Ta2WMo3C6 (Cm)

The starting structure is that of TaC (Fm-3m), with 1/2 of the Ta replaced by Mo and 1/6 of the Ta replaced by W in one ordered arrangement.

PBE: plane-wave DFT (Quantum ESPRESSO), gave the structure
PET-OMat-S: machine-learned potential, relaxed for itself

Computing times, on virtual CPUs of a shared server
Method | k-points | One run
PBE (Quantum ESPRESSO) | 9×9×6 | 2.9 min on 16 CPUs
PET-OMat-S | n/a | under 1 s on 1 CPU
One run is the wall time to compute the 12-atom cell from scratch, at fixed geometry with those k-points, plus any analysis of its bands, orbitals and charges, which differs between methods.

The density of states is a broadened average over interpolated bands, and can be 20% or more from the value at the Fermi level itself. The formation energy's elemental references include diamond-cubic C. The k-mesh alone can make changes of about 3% in the density of states, so its trend here is hardly resolved.

The crystal is monoclinic (Cm). Its primitive cell in POSCAR format:
Ta2WMo3C6
1.0
-1.5632 -2.1974 -4.709
-1.5632 2.1974 -4.709
6.219 0 0.0002
C Mo Ta W
6 3 2 1
Direct
0.1686 0.1686 0.8282
0.4931 0.4931 0.9958
0.8382 0.8382 0.1672
0.1711 0.1711 0.3424
0.4997 0.4997 0.5021
0.8302 0.8302 0.6667
0.0105 0.0105 0.0007
0.6589 0.6589 0.3096
0.6649 0.6649 0.8512
0.3265 0.3265 0.1643
0.0021 0.0021 0.4987
0.3362 0.3362 0.6731

Formation energy (eV/atom): PBE gives −0.136, PET-OMat-S gives −0.123
Volume per atom (Å³): PBE gives 10.73, PET-OMat-S gives 10.77
Bulk modulus (GPa): PET-OMat-S gives 302
Density of states within 0.4 eV of E_F (states/eV per atom): PBE gives 0.47

It has no band gap in PBE.

At 0 K, PET-OMat-S finds it unstable, with imaginary vibration in a supercell of 48 atoms (down to 48i cm⁻¹).